Relaxed structures: Sn3Ge2S5Se5

Sheets with different numbers of layers were taken from layered Sn3Ge2S5Se5, stacked as in the bulk. Each sheet stands free in vacuum, and its atoms and in-plane lattice relaxed.

Sn3Ge2S5Se5 (Cm), relaxed in rVV10:
{"group": "Cm", "cell": {"a": 22.669, "b": 3.751, "c": 8.834, "beta": 106.01}, "sites": [["Ge", "2a", 0.0651, 0, 0.8718], ["Ge", "2a", 0.4663, 0, 0.0527], ["S", "2a", 0.0793, 0, 0.6006], ["S", "2a", 0.1797, 0.5, 0.3873], ["S", "2a", 0.2793, 0, 0.172], ["S", "2a", 0.3873, 0.5, 0.9688], ["S", "2a", 0.4858, 0, 0.7913], ["Se", "2a", 0.0492, 0, 0.1482], ["Se", "2a", 0.1481, 0.5, 0.9687], ["Se", "2a", 0.2552, 0, 0.7658], ["Se", "2a", 0.3556, 0.5, 0.5506], ["Se", "2a", 0.4546, 0, 0.3384], ["Sn", "2a", 0.1647, 0.5, 0.6751], ["Sn", "2a", 0.2652, 0, 0.4626], ["Sn", "2a", 0.3647, 0.5, 0.2461]]}

A sheet of Sn3Ge2S5Se5 (Cm), 1 layer, relaxed in r2SCAN+D3(BJ):
15
Lattice="15.8652 -0.0016 0 -0.4213 3.6335 0 0 0 16.2471" pbc="T T F"
S 4.974 2.418 6.524
S 1.892 0.219 6.638
S 8.424 0.977 6.59
S 11.474 3.172 6.696
S 14.615 1.695 6.763
Sn 4.077 0.473 7.957
Ge 0.751 1.928 8.047
Sn 7.097 2.664 8.022
Sn 10.534 1.221 8.103
Ge 13.424 3.398 8.136
Se 0.002 0 9.563
Se 6.196 0.718 9.608
Se 2.772 2.163 9.557
Se 12.673 1.469 9.656
Se 9.204 2.908 9.682

A sheet of Sn3Ge2S5Se5 (Cm), 1 layer, relaxed in rVV10:
15
Lattice="16.1721 -0.0055 0 -0.4303 3.7113 0 0 0 16.2471" pbc="T T F"
S 5.07 2.468 6.49
S 1.933 0.224 6.598
S 8.586 0.996 6.559
S 14.9 1.728 6.725
S 11.693 3.236 6.665
Sn 4.154 0.482 7.948
Ge 0.762 1.969 8.039
Sn 7.233 2.719 8.019
Sn 10.737 1.245 8.105
Ge 13.682 3.467 8.138
Se 0.002 0 9.604
Se 6.315 0.732 9.642
Se 2.829 2.209 9.592
Se 12.916 1.498 9.699
Se 9.38 2.968 9.719

A sheet of Sn3Ge2S5Se5 (Cm), 2 layers, relaxed in r2SCAN+D3(BJ):
30
Lattice="15.8718 -0.0015 0 -0.4214 3.6348 0 0 0 22.1866" pbc="T T F"
S 4.962 2.417 6.445
S 8.418 0.976 6.512
S 1.88 0.218 6.577
S 11.473 3.172 6.628
S 14.617 1.695 6.708
Sn 4.072 0.472 7.884
Sn 7.085 2.663 7.941
Sn 10.525 1.22 8.027
Ge 0.749 1.929 7.992
Ge 13.423 3.398 8.076
Se 0.002 0 9.507
Se 6.189 0.718 9.529
Se 2.777 2.164 9.49
Se 12.667 1.469 9.585
Se 9.191 2.907 9.602
S 8.241 0.955 12.63
S 14.752 1.71 12.638
S 11.324 3.155 12.567
S 2.336 0.271 12.695
S 5.072 2.43 12.726
Sn 10.416 1.208 13.986
Ge 7.082 2.663 14.02
Ge 4.305 0.499 14.102
Sn 0.995 1.957 14.123
Sn 13.437 3.4 14.08
Se 6.328 0.734 15.528
Se 3.154 2.208 15.638
Se 9.088 2.896 15.563
Se 0.106 0.012 15.718
Se 12.524 1.452 15.657

A sheet of Sn3Ge2S5Se5 (Cm), 2 layers, relaxed in rVV10:
30
Lattice="16.2265 -0.0054 0 -0.4317 3.7236 0 0 0 22.1866" pbc="T T F"
S 5.103 2.478 6.47
S 1.947 0.226 6.615
S 8.64 1.002 6.554
S 11.761 3.251 6.688
S 14.975 1.736 6.768
Sn 4.189 0.486 7.934
Sn 7.267 2.729 8.002
Sn 10.788 1.251 8.109
Ge 0.794 1.979 8.071
Ge 13.753 3.481 8.177
Se 0.044 0.005 9.64
Se 6.347 0.736 9.623
Se 2.883 2.221 9.592
Se 12.971 1.504 9.717
Se 9.413 2.978 9.713
S 8.416 0.976 12.491
S 11.562 3.227 12.472
S 2.334 0.271 12.589
S 15.054 1.746 12.561
S 5.146 2.484 12.575
Sn 10.62 1.231 13.912
Ge 7.205 2.722 13.903
Ge 4.367 0.506 13.997
Sn 13.71 3.476 14.036
Sn 0.986 2.001 14.07
Se 6.441 0.747 15.454
Se 9.251 2.959 15.512
Se 12.767 1.48 15.637
Se 3.211 2.259 15.589
Se 0.084 0.01 15.706
